Relaxed structures: Ge2BiSbTe5

In Ge2BiSbTe5, one Sb atom in 4 was replaced by Si, Cd or Pb. All runs used one cell of 36 atoms, in which the atoms and the lattice relaxed.

Si substituting for Sb in Ge2BiSbTe5 (Cm), 1 in 4, relaxed in PBEsol:
36
Lattice="6.7469 6.0163 6.6187 6.7469 -6.0163 6.6187 6.828 -6.0163 -6.7146" pbc="T T T"
Te 8.023 -6.016 -2.835
Bi 8.229 -3.011 -2.828
Te 10.994 -8.9 -1.298
Te 10.994 -3.133 -1.298
Ge 13.445 -9.045 0.017
Te 6.869 -3.004 -0.015
Ge 13.445 -2.988 0.017
Ge 6.698 0 -0.003
Te 13.548 0 -0.026
Te 9.582 -6.016 1.159
Te 9.699 0 1.192
Ge 9.27 -3.002 1.324
Ge 2.41 0 1.312
Te 12.196 -9.154 2.492
Te 12.196 -2.879 2.492
Te 5.419 0 2.479
Sb 12.152 -6.016 2.738
Si 12.148 0 2.748
Sb 5.355 -3 2.815
Bi 14.976 -3.005 3.79
Bi 8.199 0 3.8
Bi 8.126 -6.016 3.865
Te 15.047 -6.016 3.868
Te 8.232 -3.01 3.957
Te 8.232 3.01 3.957
Te 11.03 0 5.167
Te 10.963 -6.016 5.354
Te 13.616 -3.013 6.604
Te 6.799 0 6.643
Ge 13.407 0 6.591
Te 9.546 -3.008 7.784
Te 9.546 3.008 7.784
Ge 16.017 -3.014 7.943
Ge 9.219 0 7.919
Te 12.145 0 9.107
Sb 12.102 -3.017 9.434

Cd substituting for Sb in Ge2BiSbTe5 (Cm), 1 in 4, relaxed in PBEsol:
36
Lattice="6.7214 6.044 6.6414 6.7214 -6.044 6.6414 6.833 -6.044 -6.7687" pbc="T T T"
Te 7.884 -6.044 -2.976
Bi 8.285 -3.02 -2.817
Te 11.025 -8.684 -1.327
Te 11.025 -3.404 -1.327
Ge 13.48 -9.097 0.006
Te 6.862 -3.015 -0.013
Ge 13.48 -2.991 0.006
Te 9.549 -6.044 1.106
Te 9.609 0 1.095
Ge 9.27 -3.012 1.301
Ge 2.387 0 1.291
Te 5.381 0 2.438
Te 12.23 -9.066 2.471
Te 12.23 -3.022 2.471
Sb 12.152 -6.044 2.69
Sb 5.366 -3.007 2.835
Cd 11.895 0 2.778
Bi 8.141 -6.044 3.812
Bi 15.006 -3.024 3.824
Bi 8.122 0 3.759
Te 14.995 -6.044 3.911
Te 8.257 -3.016 3.956
Te 8.257 3.016 3.956
Te 10.92 -6.044 5.319
Te 10.842 0 5.447
Ge 13.375 -6.044 6.543
Te 6.726 -6.044 6.598
Te 13.583 -3.029 6.629
Te 6.832 0 6.64
Ge 13.297 0 6.656
Te 9.526 -3.033 7.842
Te 9.526 3.033 7.842
Ge 15.992 -3.031 7.943
Ge 9.247 0 7.899
Te 12.088 0 9.205
Sb 12.087 -3.037 9.476

Pb substituting for Sb in Ge2BiSbTe5 (Cm), 1 in 4, relaxed in PBEsol:
36
Lattice="6.7699 6.0572 6.6457 6.7699 -6.0572 6.6457 6.8785 -6.0572 -6.7695" pbc="T T T"
Bi 8.218 -3.047 -2.895
Te 8.504 -6.057 -2.695
Te 11.041 -9.359 -1.349
Te 11.041 -2.755 -1.349
Ge 13.505 -9.056 -0.089
Ge 13.505 -3.059 -0.089
Te 6.842 -3.029 -0.039
Te 0.126 0 0.015
Ge 6.769 0 0.009
Te 9.618 -6.057 1.109
Te 9.567 0 1.093
Ge 9.247 -3.053 1.258
Ge 2.504 0 1.37
Te 12.251 -9.032 2.401
Te 12.251 -3.082 2.401
Te 5.462 0 2.519
Sb 12.254 -6.057 2.77
Sb 5.359 -3.029 2.813
Pb 12.289 0 2.787
Bi 8.297 -6.057 3.842
Bi 14.988 -3.011 3.75
Bi 8.273 0 3.811
Te 15.051 -6.057 3.915
Te 8.236 -3.029 3.925
Te 8.236 3.029 3.925
Te 11.002 -6.057 5.365
Te 10.919 0 5.484
Te 13.612 -3.028 6.607
Te 6.827 0 6.646
Ge 13.433 0 6.667
Te 9.556 -3.028 7.851
Ge 16.017 -3.005 7.904
Ge 9.271 0 7.929
Te 9.556 3.028 7.851
Te 12.232 0 9.166
Sb 12.129 -3.028 9.459
